Relaxed structures: KAuSe

In KAuSe, every K atom was replaced by Li, Na or Tl. Each began in the structure of KAuSe, and the atoms and the lattice relaxed within its symmetry.

KAuSe (Cmcm), relaxed in HSE06 (VASP):
{"group": "Cmcm", "cell": {"a": 6.576, "b": 8.129, "c": 7.078}, "sites": [["Au", "4a", 0, 0, 0], ["K", "4c", 0, 0.3649, 0.75], ["Se", "4c", 0, 0.2051, 0.25]]}

KAuSe (Cmcm), relaxed in PBEsol (Quantum ESPRESSO):
{"group": "Cmcm", "cell": {"a": 6.432, "b": 8.128, "c": 6.657}, "sites": [["Au", "4a", 0, 0, 0], ["K", "4c", 0, 0.3626, 0.75], ["Se", "4c", 0, 0.2166, 0.25]]}

KAuSe (Cmcm), relaxed in BEEF-vdW (VASP):
{"group": "Cmcm", "cell": {"a": 6.635, "b": 8.205, "c": 7.188}, "sites": [["Au", "4a", 0, 0, 0], ["K", "4c", 0, 0.3648, 0.75], ["Se", "4c", 0, 0.2083, 0.25]]}

LiAuSe (Cmcm), relaxed in PBEsol (Quantum ESPRESSO):
{"group": "Cmcm", "cell": {"a": 4.863, "b": 10.469, "c": 5.686}, "sites": [["Au", "4a", 0, 0, 0], ["Li", "4c", 0, 0.2385, 0.75], ["Se", "4c", 0, 0.1901, 0.25]]}

LiAuSe (Cmcm), relaxed in r2SCAN (VASP):
{"group": "Cmcm", "cell": {"a": 4.783, "b": 10.724, "c": 5.793}, "sites": [["Au", "4a", 0, 0, 0], ["Li", "4c", 0, 0.2344, 0.75], ["Se", "4c", 0, 0.1848, 0.25]]}

LiAuSe (Cmcm), relaxed in LDA (GPAW) (doubtful: it relaxed to a cell whose proportions differ from the given one's by over 8%):
{"group": "Cmcm", "cell": {"a": 4.872, "b": 10.037, "c": 5.702}, "sites": [["Au", "4a", 0, 0, 0], ["Li", "4c", 0, 0.2418, 0.25], ["Se", "4c", 0, 0.1973, 0.75]]}

LiAuSe (Cmcm), relaxed in BEEF-vdW (VASP) (doubtful: it relaxed to a cell whose proportions differ from the given one's by over 8%):
{"group": "Cmcm", "cell": {"a": 4.728, "b": 10.515, "c": 6.229}, "sites": [["Au", "4a", 0, 0, 0], ["Li", "4c", 0, 0.2308, 0.25], ["Se", "4c", 0, 0.1844, 0.75]]}

NaAuSe (Cmcm), relaxed in PBEsol (Quantum ESPRESSO) (doubtful: it relaxed to a cell whose proportions differ from the given one's by over 8%):
{"group": "Cmcm", "cell": {"a": 5.701, "b": 7.481, "c": 6.791}, "sites": [["Au", "4a", 0, 0, 0], ["Na", "4c", 0, 0.3554, 0.75], ["Se", "4c", 0, 0.2313, 0.25]]}

NaAuSe (Cmcm), relaxed in r2SCAN (VASP) (doubtful: two programs disagree under PBEsol):
{"group": "Cmcm", "cell": {"a": 5.717, "b": 7.304, "c": 7.219}, "sites": [["Au", "4a", 0, 0, 0], ["Na", "4c", 0, 0.3607, 0.75], ["Se", "4c", 0, 0.2235, 0.25]]}

NaAuSe (Cmcm), relaxed in LDA (GPAW) (doubtful: it relaxed to a cell whose proportions differ from the given one's by over 8%):
{"group": "Cmcm", "cell": {"a": 5.605, "b": 7.431, "c": 6.531}, "sites": [["Au", "4a", 0, 0, 0], ["Na", "4c", 0, 0.3526, 0.75], ["Se", "4c", 0, 0.2413, 0.25]]}

NaAuSe (Cmcm), relaxed in BEEF-vdW (VASP):
{"group": "Cmcm", "cell": {"a": 5.775, "b": 7.333, "c": 7.561}, "sites": [["Au", "4a", 0, 0, 0], ["Na", "4c", 0, 0.3635, 0.75], ["Se", "4c", 0, 0.2184, 0.25]]}

TlAuSe (Cmcm), unstable to distortion according to a learned potential, relaxed in PBEsol (Quantum ESPRESSO):
{"group": "Cmcm", "cell": {"a": 6.458, "b": 7.503, "c": 6.891}, "sites": [["Au", "4a", 0, 0, 0], ["Se", "4c", 0, 0.2291, 0.25], ["Tl", "4c", 0, 0.335, 0.75]]}

TlAuSe (Cmcm), unstable to distortion according to a learned potential, relaxed in r2SCAN (VASP):
{"group": "Cmcm", "cell": {"a": 6.597, "b": 7.665, "c": 7.03}, "sites": [["Au", "4a", 0, 0, 0], ["Se", "4c", 0, 0.2212, 0.25], ["Tl", "4c", 0, 0.3356, 0.75]]}

TlAuSe (Cmcm), unstable to distortion according to a learned potential, relaxed in LDA (GPAW):
{"group": "Cmcm", "cell": {"a": 6.336, "b": 7.3, "c": 6.89}, "sites": [["Au", "4a", 0, 0, 0], ["Se", "4c", 0, 0.2353, 0.25], ["Tl", "4c", 0, 0.33, 0.75]]}

TlAuSe (Cmcm), unstable to distortion according to a learned potential, relaxed in BEEF-vdW (VASP):
{"group": "Cmcm", "cell": {"a": 6.763, "b": 7.884, "c": 7.313}, "sites": [["Au", "4a", 0, 0, 0], ["Se", "4c", 0, 0.2134, 0.25], ["Tl", "4c", 0, 0.3397, 0.75]]}

TlAuSe (Cmcm), held on the lattice of KAuSe, relaxed in HSE06 (VASP):
{"group": "Cmcm", "cell": {"a": 6.575, "b": 8.128, "c": 7.074}, "sites": [["Au", "4a", 0, 0, 0], ["Se", "4c", 0, 0.2072, 0.25], ["Tl", "4c", 0, 0.3321, 0.75]]}

TlAuSe (Cmcm), held on the lattice of KAuSe, relaxed in PBEsol (Quantum ESPRESSO):
{"group": "Cmcm", "cell": {"a": 6.432, "b": 8.129, "c": 6.656}, "sites": [["Au", "4a", 0, 0, 0], ["Se", "4c", 0, 0.2198, 0.25], ["Tl", "4c", 0, 0.3325, 0.75]]}

TlAuSe (Cmcm), held on the lattice of KAuSe, relaxed in r2SCAN (VASP):
{"group": "Cmcm", "cell": {"a": 6.51, "b": 8.124, "c": 6.81}, "sites": [["Au", "4a", 0, 0, 0], ["Se", "4c", 0, 0.2166, 0.25], ["Tl", "4c", 0, 0.3367, 0.75]]}

TlAuSe (Cmcm), held on the lattice of KAuSe, relaxed in LDA (GPAW) (doubtful: it relaxed to a cell whose proportions differ from the given one's by over 8%):
{"group": "Cmcm", "cell": {"a": 6.276, "b": 8.011, "c": 6.422}, "sites": [["Au", "4a", 0, 0, 0], ["Se", "4c", 0, 0.2303, 0.25], ["Tl", "4c", 0, 0.3392, 0.75]]}

TlAuSe (Cmcm), held on the lattice of KAuSe, relaxed in BEEF-vdW (VASP):
{"group": "Cmcm", "cell": {"a": 6.635, "b": 8.205, "c": 7.188}, "sites": [["Au", "4a", 0, 0, 0], ["Se", "4c", 0, 0.2099, 0.25], ["Tl", "4c", 0, 0.3384, 0.75]]}
